Computed properties of Zn3Mg3Se2Te4 (Cm)

This crystal was built from Cd3Hg3Se2Te4 (Cm; itself made from CdTe by substitution) by replacing Hg by Mg, then replacing Cd by Zn.

Method
The geometry is from PBEsol (VASP, 500 eV cutoff) under symmetry constraints. Single-point runs followed with the hybrid HSE06 (VASP) and r2SCAN (VASP). Values from the machine-learned potential SevenNet-l3i5 follow a separate relaxation.

Computing times, on virtual CPUs of a shared Intel Xeon server
Method | k-points | One run
PBEsol (VASP) | 6×6×3 | 3.7 min on 2 CPUs
r2SCAN (VASP) | 6×6×3 | 11 min on 4 CPUs
HSE06 (VASP) | 3×3×2 | 6.7 min on 8 CPUs
SevenNet-l3i5 | n/a | under 1 s on 1 CPU
One run is the wall time to compute the 12-atom cell from scratch, at fixed geometry with those k-points, plus any analysis of its bands, orbitals and charges, which differs between methods.

Spin-orbit coupling is left out of the properties listed below, though the crystal holds Te.

Structure
Monoclinic, Cm (No. 8), with a = 16.214 Å, b = 4.287 Å, c = 10.173 Å, β = 105.6°
Se 2a (0.6447, 0, 0.6890), 2a (0.6033, 0, 0.0747)
Zn 2a (0.1153, 0, 0.2081), 2a (0.0640, 0, 0.6141), 2a (0.7092, 0, 0.9387)
Te 2a (0.3072, 0, 0.9981), 2a (0.2583, 0, 0.4001), 2a (0.9991, 0, 0.3466), 2a (0.9370, 0, 0.7297)
Mg 2a (0.4547, 0, 0.9022), 2a (0.3893, 0, 0.2761), 2a (0.7677, 0, 0.5726)

Zn has 2 Se at 2.47 to 2.52 and 2 Te at 2.60 to 2.64 Å.

Stability
At 0 K, SevenNet-l3i5 finds no imaginary vibration in a supercell of 24 atoms.

Properties
Property | Method and value
Band gap (eV) | PBEsol gives 1.30, HSE06 gives 2.35, r2SCAN gives 1.93
Formation energy (eV/atom) | PBEsol gives −0.670, SevenNet-l3i5 gives −0.738
Volume per atom (Å³) | PBEsol gives 28.38, SevenNet-l3i5 gives 29.71
Bulk modulus (GPa) | SevenNet-l3i5 gives 41
Harmonic-mean electron mass (m_e) | PBEsol gives 0.131
Harmonic-mean hole mass (m_e) | PBEsol gives 0.32

In PBEsol the gap is direct; the valence edge is mainly Te p; the conduction edge is mainly Zn s and Te s.